Relaxed structures: Zn4STe3

In Zn4STe3, one Zn atom in 16 (site 4 of 4) was replaced by Ga or Au. All runs used one cell of 32 atoms, in which the atoms and the lattice relaxed.

Ga substituting for Zn (site 4 of 4) in Zn4STe3 (P3m1), 1 in 16, relaxed in r2SCAN (VASP):
{"group": "P3m1", "cell": {"a": 8.422, "c": 13.828}, "sites": [["Ga", "1c", "2/3", "1/3", 0.2555], ["S", "1c", "2/3", "1/3", 0.5617], ["S", "3d", 0.1657, 0.3313, 0.5619], ["Te", "1a", 0, 0, 0.3253], ["Te", "1a", 0, 0, 0.8031], ["Te", "1c", "2/3", "1/3", 0.0569], ["Te", "3d", 0.0006, 0.5003, 0.8007], ["Te", "3d", 0.0074, 0.5037, 0.3276], ["Te", "3d", 0.1669, 0.3338, 0.0629], ["Zn", "1a", 0, 0, 0.5207], ["Zn", "1a", 0, 0, 0.9937], ["Zn", "1c", "2/3", "1/3", 0.7308], ["Zn", "3d", 0.0007, 0.5003, 0.5226], ["Zn", "3d", 0.0025, 0.5012, 0.9909], ["Zn", "3d", 0.1654, 0.3308, 0.2537], ["Zn", "3d", 0.1661, 0.3321, 0.7305]]}

Ga substituting for Zn (site 4 of 4) in Zn4STe3 (P3m1), 1 in 16, relaxed in PBEsol (VASP):
{"group": "P3m1", "cell": {"a": 8.368, "c": 13.716}, "sites": [["Ga", "1c", "2/3", "1/3", 0.2562], ["S", "1c", "2/3", "1/3", 0.5608], ["S", "3d", 0.1658, 0.3317, 0.5611], ["Te", "1a", 0, 0, 0.326], ["Te", "1a", 0, 0, 0.802], ["Te", "1c", "2/3", "1/3", 0.0583], ["Te", "3d", 0.0003, 0.5001, 0.8007], ["Te", "3d", 0.0075, 0.5037, 0.3275], ["Te", "3d", 0.1665, 0.333, 0.0624], ["Zn", "1a", 0, 0, 0.5222], ["Zn", "1a", 0, 0, 0.9922], ["Zn", "1c", "2/3", "1/3", 0.7301], ["Zn", "3d", 0.0012, 0.5006, 0.5245], ["Zn", "3d", 0.003, 0.5015, 0.9912], ["Zn", "3d", 0.1648, 0.3296, 0.2532], ["Zn", "3d", 0.1662, 0.3324, 0.7302]]}

Au substituting for Zn (site 4 of 4) in Zn4STe3 (P3m1), 1 in 16, spin-polarized, relaxed in r2SCAN (VASP):
{"group": "P3m1", "cell": {"a": 8.372, "c": 13.875}, "sites": [["Au", "1c", "2/3", "1/3", 0.2469], ["S", "1c", "2/3", "1/3", 0.5624], ["S", "3d", 0.1657, 0.3315, 0.5632], ["Te", "1a", 0, 0, 0.3253], ["Te", "1a", 0, 0, 0.8049], ["Te", "1c", "2/3", "1/3", 0.0563], ["Te", "3d", 0.001, 0.5005, 0.8017], ["Te", "3d", 0.004, 0.502, 0.328], ["Te", "3d", 0.1672, 0.3345, 0.0647], ["Zn", "1a", 0, 0, 0.5179], ["Zn", "1a", 0, 0, 0.9953], ["Zn", "1c", "2/3", "1/3", 0.7309], ["Zn", "3d", 0.0009, 0.5004, 0.5185], ["Zn", "3d", 0.0014, 0.5007, 0.9912], ["Zn", "3d", 0.1659, 0.3319, 0.7311], ["Zn", "3d", 0.167, 0.3339, 0.2549]]}

Au substituting for Zn (site 4 of 4) in Zn4STe3 (P3m1), 1 in 16, spin-polarized, relaxed in PBEsol (VASP):
{"group": "P3m1", "cell": {"a": 8.311, "c": 13.784}, "sites": [["Au", "1c", "2/3", "1/3", 0.2473], ["S", "1c", "2/3", "1/3", 0.5619], ["S", "3d", 0.1656, 0.3313, 0.5627], ["Te", "1a", 0, 0, 0.325], ["Te", "1a", 0, 0, 0.8054], ["Te", "1c", "2/3", "1/3", 0.0567], ["Te", "3d", 0.0012, 0.5006, 0.8015], ["Te", "3d", 0.0033, 0.5016, 0.3283], ["Te", "3d", 0.1674, 0.3347, 0.065], ["Zn", "1a", 0, 0, 0.5175], ["Zn", "1a", 0, 0, 0.9956], ["Zn", "1c", "2/3", "1/3", 0.7306], ["Zn", "3d", 0.0013, 0.5006, 0.5191], ["Zn", "3d", 0.0018, 0.5009, 0.9909], ["Zn", "3d", 0.1655, 0.3311, 0.7308], ["Zn", "3d", 0.1674, 0.3348, 0.255]]}
